Monoclinic PtFe4O5 from first principles

The starting structure is that of PtCu4O5 (P2/m), with Cu replaced by Fe.

VASP relaxed the atoms and the lattice in PBE+U, with PBE PAW potentials (O, Fe_pv, Pt), a 520 eV cutoff, Gaussian smearing of 0.05 eV, U = 5.3 eV on Fe d and 5×4×2 k-points along the computed cell's own vectors. r2SCAN was run once at that geometry, with no U, from the same starting spins. The spins are collinear and spin–orbit coupling is left out, so no moment has an orbital part. An atom's moment is the part within a sphere round it, so the atoms' moments needn't add up to the cell's. In a test, such moments on V to Ni lay typically 0.2 to 0.4 μB from measured ordered moments. In a test, a search of spin orders like the one below ended with antiparallel spins for three in four known antiferromagnets, and with parallel ones for seven in eight ferromagnets.

Computing times, on virtual CPUs of a shared server
Method | k-points | Work | Runs | Total CPU time
PBE+U (VASP) | 5×4×2 | 1 cell of 20 atoms, relaxed | 9 | 6.7 h
r2SCAN (VASP) | 5×4×2 | 1 cell of 20 atoms, fixed geometry | 1 | 1.8 h
A total includes any relaxation, mostly from another method's geometry, and further runs for band edges, spin states, other properties or references, whose cells and meshes can differ.

The PBE+U formation energy is against the pure elements, each relaxed by the same method but with no U on Fe. It includes the fitted corrections of Wang et al. (2021) that the Materials Project uses: −0.687 eV for each O and −2.256 eV for each Fe. In a test on known compounds, such values lay typically 0.05 eV per atom from measured enthalpies, and over 0.18 in one case of ten. It doesn't show whether the crystal is stable against other compounds.

Property | Method and value
Net spin moment of the 20-atom cell | PBE+U gives 8.00 μB, r2SCAN gives 7.40 μB
Formation energy | PBE+U gives −1.260 eV/atom
Volume | PBE+U gives 12.84 Å³ per atom

In PBE+U the state given has antiparallel spins that don't cancel, and a gap at the computed k-points. Its spins started with sizes of 5 μB on Fe. The crystal was first relaxed from a start with parallel spins, and two other patterns of signs were then tried at that geometry. The lower lay 38 meV per atom of Fe below the first state, so it was relaxed in its turn and is the one given. The first had parallel spins, with a net moment of 32.00 μB for this cell. An order that wasn't tried may lie lower. The relaxation kept the symmetry of the atoms and their starting spins. Any distortions of under 0.02 Å were then averaged out. r2SCAN reached another spin state than PBE+U did.

The crystal is monoclinic (P2/m). Its 20-atom cell in fractional coordinates:
a, b, c = 4.368, 5.389, 11.11 Å; α, β, γ = 90°, 100.98°, 90°
O 0.7026 0.749 0.9022
O 0.102 0.7493 0.7035
O 0.5 0.7495 0.5
O 0.898 0.7493 0.2965
O 0.2974 0.749 0.0978
O 0.7026 0.251 0.9022
O 0.102 0.2507 0.7035
O 0.5 0.2505 0.5
O 0.898 0.2507 0.2965
O 0.2974 0.251 0.0978
Fe 0.5 0.5 0
Fe 0.8938 0.5 0.803
Fe 0.29 0.5 0.6005
Fe 0.71 0.5 0.3995
Fe 0.1062 0.5 0.197
Fe 0.4272 0 0.7951
Fe 0.5728 0 0.2049
Fe 0 0 0
Pt 0.8015 0 0.6041
Pt 0.1985 0 0.3959

Spin moments in μB, in the same order of atoms:
PBE+U: 0.01 0.04 0.06 0.04 0.01 0.01 0.04 0.06 0.04 0.01 3.70 3.71 3.72 3.72 3.71 −3.72 −3.72 −3.70 0.06 0.06
r2SCAN: 0.00 0.06 0.10 0.06 0.00 0.00 0.06 0.10 0.06 0.00 3.54 3.61 3.59 3.59 3.61 −3.68 −3.68 −3.56 −0.05 −0.05